Relaxed structures: La

Films of La with (10-10) faces were cut to different thicknesses. Each has the bulk's composition, and bare surfaces. The in-plane lattice was held at the bulk's, and all atoms relaxed.

The (10-10) surface of La (P63/mmc), 6.3 Å film, relaxed in PBEsol (Quantum ESPRESSO):
4
Lattice="3.6678 0 0 0 5.9659 0 0 0 17.2274" pbc="T T F"
La 1.834 4.474 6.681
La 0 1.491 7.525
La 0 4.474 9.702
La 1.834 1.491 10.546

The (10-10) surface of La (P63/mmc), 9.5 Å film, relaxed in PBEsol (Quantum ESPRESSO):
6
Lattice="3.6678 0 0 0 5.9659 0 0 0 20.398" pbc="T T F"
La 1.834 4.474 6.589
La 0 1.491 7.682
La 0 4.474 9.631
La 1.834 1.491 10.767
La 1.834 4.474 12.716
La 0 1.491 13.809

The (10-10) surface of La (P63/mmc), 12.7 Å film, relaxed in PBEsol (Quantum ESPRESSO):
8
Lattice="3.6678 0 0 0 5.9659 0 0 0 23.5686" pbc="T T F"
La 1.834 4.474 6.574
La 0 1.491 7.624
La 0 4.474 9.652
La 1.834 1.491 10.715
La 1.834 4.474 12.854
La 0 1.491 13.916
La 0 4.474 15.945
La 1.834 1.491 16.995

The (10-10) surface of La (P63/mmc), 15.9 Å film, relaxed in PBEsol (Quantum ESPRESSO) (doubtful: the k-mesh, or the interpolation on it, may be too coarse):
10
Lattice="3.6678 0 0 0 5.9659 0 0 0 26.7391" pbc="T T F"
La 1.834 4.474 6.411
La 0 1.491 7.78
La 0 4.474 9.455
La 1.834 1.491 10.871
La 1.834 4.474 12.674
La 0 1.491 14.065
La 0 4.474 15.869
La 1.834 1.491 17.284
La 1.834 4.474 18.959
La 0 1.491 20.328
